Relaxed structures: Ba3SnN

In Ba3SnN, one Sn atom in 8 was replaced by Ga or Bi. All runs used one cell of 40 atoms, in which the atoms and the lattice relaxed.

Ba3SnN (Pm-3m), relaxed in r2SCAN+SOC:
{"group": "Pm-3m", "cell": {"a": 5.535}, "sites": [["Ba", "3c", 0, 0.5, 0.5], ["N", "1b", 0.5, 0.5, 0.5], ["Sn", "1a", 0, 0, 0]]}

Ga substituting for Sn in Ba3SnN (Pm-3m), 1 in 8, relaxed in r2SCAN:
{"group": "Pm-3m", "cell": {"a": 11.069}, "sites": [["Ba", "12i", 0, 0.254, 0.254], ["Ba", "12j", 0.2508, 0.2508, 0.5], ["Ga", "1a", 0, 0, 0], ["N", "8g", 0.2484, 0.2484, 0.2484], ["Sn", "1b", 0.5, 0.5, 0.5], ["Sn", "3c", 0, 0.5, 0.5], ["Sn", "3d", 0, 0, 0.5]]}

Ga substituting for Sn in Ba3SnN (Pm-3m), 1 in 8, relaxed in PBEsol:
{"group": "Pm-3m", "cell": {"a": 10.893}, "sites": [["Ba", "12i", 0, 0.2532, 0.2532], ["Ba", "12j", 0.2508, 0.2508, 0.5], ["Ga", "1a", 0, 0, 0], ["N", "8g", 0.2485, 0.2485, 0.2485], ["Sn", "1b", 0.5, 0.5, 0.5], ["Sn", "3c", 0, 0.5, 0.5], ["Sn", "3d", 0, 0, 0.5]]}

Ga substituting for Sn in Ba3SnN (Pm-3m), 1 in 8, relaxed in r2SCAN+SOC:
{"group": "Pm-3m", "cell": {"a": 11.069}, "sites": [["Ba", "12i", 0, 0.2535, 0.2535], ["Ba", "12j", 0.2508, 0.2508, 0.5], ["Ga", "1a", 0, 0, 0], ["N", "8g", 0.2486, 0.2486, 0.2486], ["Sn", "1b", 0.5, 0.5, 0.5], ["Sn", "3c", 0, 0.5, 0.5], ["Sn", "3d", 0, 0, 0.5]]}

Ga substituting for Sn in Ba3SnN (Pm-3m), 1 in 8, relaxed in HSE06:
{"group": "Pm-3m", "cell": {"a": 11.077}, "sites": [["Ba", "12i", 0, 0.2566, 0.2566], ["Ba", "12j", 0.2512, 0.2512, 0.5], ["Ga", "1a", 0, 0, 0], ["N", "8g", 0.247, 0.247, 0.247], ["Sn", "1b", 0.5, 0.5, 0.5], ["Sn", "3c", 0, 0.5, 0.5], ["Sn", "3d", 0, 0, 0.5]]}

Ga substituting for Sn in Ba3SnN (Pm-3m), 1 in 8, relaxed in HISS:
{"group": "Pm-3m", "cell": {"a": 11.07}, "sites": [["Ba", "12i", 0, 0.2575, 0.2575], ["Ba", "12j", 0.2512, 0.2512, 0.5], ["Ga", "1a", 0, 0, 0], ["N", "8g", 0.2468, 0.2468, 0.2468], ["Sn", "1b", 0.5, 0.5, 0.5], ["Sn", "3c", 0, 0.5, 0.5], ["Sn", "3d", 0, 0, 0.5]]}

Bi substituting for Sn in Ba3SnN (Pm-3m), 1 in 8, relaxed in r2SCAN:
{"group": "Pm-3m", "cell": {"a": 11.069}, "sites": [["Ba", "12i", 0, 0.2506, 0.2506], ["Ba", "12j", 0.25, 0.25, 0.5], ["Bi", "1a", 0, 0, 0], ["N", "8g", 0.2492, 0.2492, 0.2492], ["Sn", "1b", 0.5, 0.5, 0.5], ["Sn", "3c", 0, 0.5, 0.5], ["Sn", "3d", 0, 0, 0.5]]}

Bi substituting for Sn in Ba3SnN (Pm-3m), 1 in 8, relaxed in PBEsol:
{"group": "Pm-3m", "cell": {"a": 10.896}, "sites": [["Ba", "12i", 0, 0.2509, 0.2509], ["Ba", "12j", 0.2502, 0.2502, 0.5], ["Bi", "1a", 0, 0, 0], ["N", "8g", 0.2491, 0.2491, 0.2491], ["Sn", "1b", 0.5, 0.5, 0.5], ["Sn", "3c", 0, 0.5, 0.5], ["Sn", "3d", 0, 0, 0.5]]}

Bi substituting for Sn in Ba3SnN (Pm-3m), 1 in 8, relaxed in r2SCAN+SOC:
{"group": "Pm-3m", "cell": {"a": 11.071}, "sites": [["Ba", "12i", 0, 0.2508, 0.2508], ["Ba", "12j", 0.2501, 0.2501, 0.5], ["Bi", "1a", 0, 0, 0], ["N", "8g", 0.2492, 0.2492, 0.2492], ["Sn", "1b", 0.5, 0.5, 0.5], ["Sn", "3c", 0, 0.5, 0.5], ["Sn", "3d", 0, 0, 0.5]]}

Bi substituting for Sn in Ba3SnN (Pm-3m), 1 in 8, relaxed in HSE06:
{"group": "Pm-3m", "cell": {"a": 11.07}, "sites": [["Ba", "12i", 0, 0.2498, 0.2498], ["Ba", "12j", 0.25, 0.25, 0.5], ["Bi", "1a", 0, 0, 0], ["N", "8g", 0.2493, 0.2493, 0.2493], ["Sn", "1b", 0.5, 0.5, 0.5], ["Sn", "3c", 0, 0.5, 0.5], ["Sn", "3d", 0, 0, 0.5]]}

Bi substituting for Sn in Ba3SnN (Pm-3m), 1 in 8, relaxed in HISS:
{"group": "Pm-3m", "cell": {"a": 11.063}, "sites": [["Ba", "12i", 0, 0.2493, 0.2493], ["Ba", "12j", 0.2499, 0.2499, 0.5], ["Bi", "1a", 0, 0, 0], ["N", "8g", 0.2495, 0.2495, 0.2495], ["Sn", "1b", 0.5, 0.5, 0.5], ["Sn", "3c", 0, 0.5, 0.5], ["Sn", "3d", 0, 0, 0.5]]}
